Relaxed structures: Ca3Cu2Ni2As4

One point defect at a time was put into Ca3Cu2Ni2As4: Ni vacancy; Cu vacancy; Cu-on-As antisite (4-fold site). The perfect cell has 33 atoms. Its lattice was held, and the atoms relaxed.

Ca3Cu2Ni2As4 (P-3m1), relaxed in r2SCAN:
{"group": "P-3m1", "cell": {"a": 4.035, "c": 14.813}, "sites": [["As", "2d", "1/3", "2/3", 0.1368], ["As", "2d", "1/3", "2/3", 0.5973], ["Ca", "1a", 0, 0, 0], ["Ca", "2c", 0, 0, 0.2785], ["Cu", "2d", "1/3", "2/3", 0.8577], ["Ni", "2d", "1/3", "2/3", 0.4436]]}

Ca3Cu2Ni2As4 (P-3m1), relaxed in PBEsol:
{"group": "P-3m1", "cell": {"a": 4.007, "c": 14.651}, "sites": [["As", "2d", "1/3", "2/3", 0.402], ["As", "2d", "1/3", "2/3", 0.8633], ["Ca", "1a", 0, 0, 0], ["Ca", "2c", 0, 0, 0.2784], ["Cu", "2d", "1/3", "2/3", 0.1432], ["Ni", "2d", "1/3", "2/3", 0.5569]]}

A neutral Ni vacancy in Ca3Cu2Ni2As4 (P-3m1), 33-atom cell, relaxed in r2SCAN:
{"group": "P31m", "cell": {"a": 6.989, "c": 14.813}, "sites": [["As", "1a", 0, 0, 0.4153], ["As", "1a", 0, 0, 0.8615], ["As", "2b", "1/3", "2/3", 0.402], ["As", "2b", "1/3", "2/3", 0.8621], ["As", "3c", 0, 0.6512, 0.5949], ["As", "3c", 0, 0.6662, 0.1366], ["Ca", "3c", 0, 0.3253, 0.2802], ["Ca", "3c", 0, 0.3275, 0.7205], ["Ca", "3c", 0, 0.3337, 0.9999], ["Cu", "1a", 0, 0, 0.1416], ["Cu", "2b", "1/3", "2/3", 0.1432], ["Cu", "3c", 0, 0.6659, 0.8577], ["Ni", "2b", "1/3", "2/3", 0.5572], ["Ni", "3c", 0, 0.6655, 0.4421]]}

A neutral Ni vacancy in Ca3Cu2Ni2As4 (P-3m1), 33-atom cell, relaxed in PBEsol:
{"group": "P31m", "cell": {"a": 6.94, "c": 14.651}, "sites": [["As", "1a", 0, 0, 0.1383], ["As", "1a", 0, 0, 0.5795], ["As", "2b", "1/3", "2/3", 0.1381], ["As", "2b", "1/3", "2/3", 0.5999], ["As", "3c", 0, 0.3339, 0.8633], ["As", "3c", 0, 0.3437, 0.4054], ["Ca", "3c", 0, 0.666, 0.9999], ["Ca", "3c", 0, 0.6708, 0.2795], ["Ca", "3c", 0, 0.6765, 0.7195], ["Cu", "1a", 0, 0, 0.8582], ["Cu", "2b", "1/3", "2/3", 0.8549], ["Cu", "3c", 0, 0.3339, 0.1429], ["Ni", "2b", "1/3", "2/3", 0.4433], ["Ni", "3c", 0, 0.3371, 0.559]]}

A neutral Cu vacancy in Ca3Cu2Ni2As4 (P-3m1), 33-atom cell, relaxed in r2SCAN:
{"group": "P31m", "cell": {"a": 6.989, "c": 14.813}, "sites": [["As", "1a", 0, 0, 0.4033], ["As", "1a", 0, 0, 0.8638], ["As", "2b", "1/3", "2/3", 0.4012], ["As", "2b", "1/3", "2/3", 0.8636], ["As", "3c", 0, 0.6662, 0.5961], ["As", "3c", 0, 0.6714, 0.1375], ["Ca", "3c", 0, 0.3262, 0.2719], ["Ca", "3c", 0, 0.3283, 0.0056], ["Ca", "3c", 0, 0.3332, 0.7228], ["Cu", "2b", "1/3", "2/3", 0.1412], ["Cu", "3c", 0, 0.6662, 0.8603], ["Ni", "1a", 0, 0, 0.5567], ["Ni", "2b", "1/3", "2/3", 0.5552], ["Ni", "3c", 0, 0.6657, 0.4426]]}

A neutral Cu vacancy in Ca3Cu2Ni2As4 (P-3m1), 33-atom cell, relaxed in PBEsol:
{"group": "P31m", "cell": {"a": 6.94, "c": 14.651}, "sites": [["As", "1a", 0, 0, 0.1363], ["As", "1a", 0, 0, 0.5971], ["As", "2b", "1/3", "2/3", 0.1363], ["As", "2b", "1/3", "2/3", 0.5996], ["As", "3c", 0, 0.3253, 0.8624], ["As", "3c", 0, 0.3339, 0.403], ["Ca", "3c", 0, 0.6668, 0.2775], ["Ca", "3c", 0, 0.6703, 0.995], ["Ca", "3c", 0, 0.673, 0.7273], ["Cu", "2b", "1/3", "2/3", 0.858], ["Cu", "3c", 0, 0.3336, 0.1407], ["Ni", "1a", 0, 0, 0.4426], ["Ni", "2b", "1/3", "2/3", 0.4443], ["Ni", "3c", 0, 0.3343, 0.5578]]}

A neutral Cu-on-As antisite (4-fold site) in Ca3Cu2Ni2As4 (P-3m1), 33-atom cell, relaxed in r2SCAN:
{"group": "P31m", "cell": {"a": 6.989, "c": 14.813}, "sites": [["As", "1a", 0, 0, 0.864], ["As", "2b", "1/3", "2/3", 0.4007], ["As", "2b", "1/3", "2/3", 0.8623], ["As", "3c", 0, 0.6659, 0.1367], ["As", "3c", 0, 0.6672, 0.5942], ["Ca", "3c", 0, 0.3224, 0.28], ["Ca", "3c", 0, "1/3", 0.7201], ["Ca", "3c", 0, 0.3344, 0.9996], ["Cu", "1a", 0, 0, 0.1386], ["Cu", "1a", 0, 0, 0.4136], ["Cu", "2b", "1/3", "2/3", 0.1425], ["Cu", "3c", 0, 0.6667, 0.8578], ["Ni", "1a", 0, 0, 0.573], ["Ni", "2b", "1/3", "2/3", 0.5553], ["Ni", "3c", 0, 0.643, 0.4414]]}

A neutral Cu-on-As antisite (4-fold site) in Ca3Cu2Ni2As4 (P-3m1), 33-atom cell, relaxed in PBEsol:
{"group": "P31m", "cell": {"a": 6.94, "c": 14.651}, "sites": [["As", "1a", 0, 0, 0.1355], ["As", "2b", "1/3", "2/3", 0.1375], ["As", "2b", "1/3", "2/3", 0.6002], ["As", "3c", 0, 0.3332, 0.4049], ["As", "3c", 0, 0.3342, 0.8633], ["Ca", "3c", 0, 0.6652, 0.0004], ["Ca", "3c", 0, 0.667, 0.2797], ["Ca", "3c", 0, 0.6782, 0.7199], ["Cu", "1a", 0, 0, 0.5877], ["Cu", "1a", 0, 0, 0.8616], ["Cu", "2b", "1/3", "2/3", 0.8562], ["Cu", "3c", 0, 0.3333, 0.1432], ["Ni", "1a", 0, 0, 0.4276], ["Ni", "2b", "1/3", "2/3", 0.4443], ["Ni", "3c", 0, 0.3552, 0.559]]}
